Relaxed structures: K2HgTe

In K2HgTe, every K atom was replaced by Na, Rb or Cs. Each began in the structure of K2HgTe, and the atoms and the lattice relaxed within its symmetry.

K2HgTe (Fm-3m), relaxed in PBEsol (VASP):
{"group": "Fm-3m", "cell": {"a": 8.178}, "sites": [["Hg", "4a", 0, 0, 0], ["K", "8c", 0.25, 0.25, 0.25], ["Te", "4b", 0, 0, 0.5]]}

K2HgTe (Fm-3m), relaxed in r2SCAN (VASP):
{"group": "Fm-3m", "cell": {"a": 8.298}, "sites": [["Hg", "4a", 0, 0, 0], ["K", "8c", 0.25, 0.25, 0.25], ["Te", "4b", 0, 0, 0.5]]}

K2HgTe (Fm-3m), relaxed in LDA (Quantum ESPRESSO):
{"group": "Fm-3m", "cell": {"a": 7.939}, "sites": [["Hg", "4a", 0, 0, 0], ["K", "8c", 0.25, 0.25, 0.25], ["Te", "4b", 0, 0, 0.5]]}

K2HgTe (Fm-3m), relaxed in rMS-RPBEl (VASP):
{"group": "Fm-3m", "cell": {"a": 8.613}, "sites": [["Hg", "4a", 0, 0, 0], ["K", "8c", 0.25, 0.25, 0.25], ["Te", "4b", 0, 0, 0.5]]}

Na2HgTe (Fm-3m), relaxed in PBEsol (VASP):
{"group": "Fm-3m", "cell": {"a": 7.509}, "sites": [["Hg", "4a", 0, 0, 0], ["Na", "8c", 0.25, 0.25, 0.25], ["Te", "4b", 0, 0, 0.5]]}

Na2HgTe (Fm-3m), relaxed in r2SCAN (VASP):
{"group": "Fm-3m", "cell": {"a": 7.599}, "sites": [["Hg", "4a", 0, 0, 0], ["Na", "8c", 0.25, 0.25, 0.25], ["Te", "4b", 0, 0, 0.5]]}

Na2HgTe (Fm-3m), relaxed in LDA (Quantum ESPRESSO):
{"group": "Fm-3m", "cell": {"a": 7.353}, "sites": [["Hg", "4a", 0, 0, 0], ["Na", "8c", 0.25, 0.25, 0.25], ["Te", "4b", 0, 0, 0.5]]}

Na2HgTe (Fm-3m), relaxed in rMS-RPBEl (VASP):
{"group": "Fm-3m", "cell": {"a": 7.777}, "sites": [["Hg", "4a", 0, 0, 0], ["Na", "8c", 0.25, 0.25, 0.25], ["Te", "4b", 0, 0, 0.5]]}

Rb2HgTe (Fm-3m), relaxed in PBEsol (VASP):
{"group": "Fm-3m", "cell": {"a": 8.478}, "sites": [["Hg", "4a", 0, 0, 0], ["Rb", "8c", 0.25, 0.25, 0.25], ["Te", "4b", 0, 0, 0.5]]}

Rb2HgTe (Fm-3m), relaxed in r2SCAN (VASP):
{"group": "Fm-3m", "cell": {"a": 8.627}, "sites": [["Hg", "4a", 0, 0, 0], ["Rb", "8c", 0.25, 0.25, 0.25], ["Te", "4b", 0, 0, 0.5]]}

Rb2HgTe (Fm-3m), relaxed in LDA (Quantum ESPRESSO):
{"group": "Fm-3m", "cell": {"a": 8.256}, "sites": [["Hg", "4a", 0, 0, 0], ["Rb", "8c", 0.25, 0.25, 0.25], ["Te", "4b", 0, 0, 0.5]]}

Rb2HgTe (Fm-3m), relaxed in rMS-RPBEl (VASP):
{"group": "Fm-3m", "cell": {"a": 8.978}, "sites": [["Hg", "4a", 0, 0, 0], ["Rb", "8c", 0.25, 0.25, 0.25], ["Te", "4b", 0, 0, 0.5]]}

Cs2HgTe (Fm-3m), relaxed in HSE06 (VASP):
{"group": "Fm-3m", "cell": {"a": 9.077}, "sites": [["Cs", "8c", 0.25, 0.25, 0.25], ["Hg", "4a", 0, 0, 0], ["Te", "4b", 0, 0, 0.5]]}

Cs2HgTe (Fm-3m), relaxed in r2SCAN (VASP):
{"group": "Fm-3m", "cell": {"a": 9.005}, "sites": [["Cs", "8c", 0.25, 0.25, 0.25], ["Hg", "4a", 0, 0, 0], ["Te", "4b", 0, 0, 0.5]]}

Cs2HgTe (Fm-3m), relaxed in LDA (Quantum ESPRESSO):
{"group": "Fm-3m", "cell": {"a": 8.57}, "sites": [["Cs", "8c", 0.25, 0.25, 0.25], ["Hg", "4a", 0, 0, 0], ["Te", "4b", 0, 0, 0.5]]}

Cs2HgTe (Fm-3m), relaxed in rMS-RPBEl (VASP):
{"group": "Fm-3m", "cell": {"a": 9.386}, "sites": [["Cs", "8c", 0.25, 0.25, 0.25], ["Hg", "4a", 0, 0, 0], ["Te", "4b", 0, 0, 0.5]]}

Rb2HgTe (Fm-3m), held on the lattice of K2HgTe, relaxed in HSE06 (VASP):
{"group": "Fm-3m", "cell": {"a": 8.379}, "sites": [["Hg", "4a", 0, 0, 0], ["Rb", "8c", 0.25, 0.25, 0.25], ["Te", "4b", 0, 0, 0.5]]}

Rb2HgTe (Fm-3m), held on the lattice of K2HgTe, relaxed in PBEsol (VASP):
{"group": "Fm-3m", "cell": {"a": 8.178}, "sites": [["Hg", "4a", 0, 0, 0], ["Rb", "8c", 0.25, 0.25, 0.25], ["Te", "4b", 0, 0, 0.5]]}

Rb2HgTe (Fm-3m), held on the lattice of K2HgTe, relaxed in r2SCAN (VASP):
{"group": "Fm-3m", "cell": {"a": 8.298}, "sites": [["Hg", "4a", 0, 0, 0], ["Rb", "8c", 0.25, 0.25, 0.25], ["Te", "4b", 0, 0, 0.5]]}

Rb2HgTe (Fm-3m), held on the lattice of K2HgTe, relaxed in LDA (Quantum ESPRESSO):
{"group": "Fm-3m", "cell": {"a": 7.939}, "sites": [["Hg", "4a", 0, 0, 0], ["Rb", "8c", 0.25, 0.25, 0.25], ["Te", "4b", 0, 0, 0.5]]}

Rb2HgTe (Fm-3m), held on the lattice of K2HgTe, relaxed in rMS-RPBEl (VASP):
{"group": "Fm-3m", "cell": {"a": 8.613}, "sites": [["Hg", "4a", 0, 0, 0], ["Rb", "8c", 0.25, 0.25, 0.25], ["Te", "4b", 0, 0, 0.5]]}
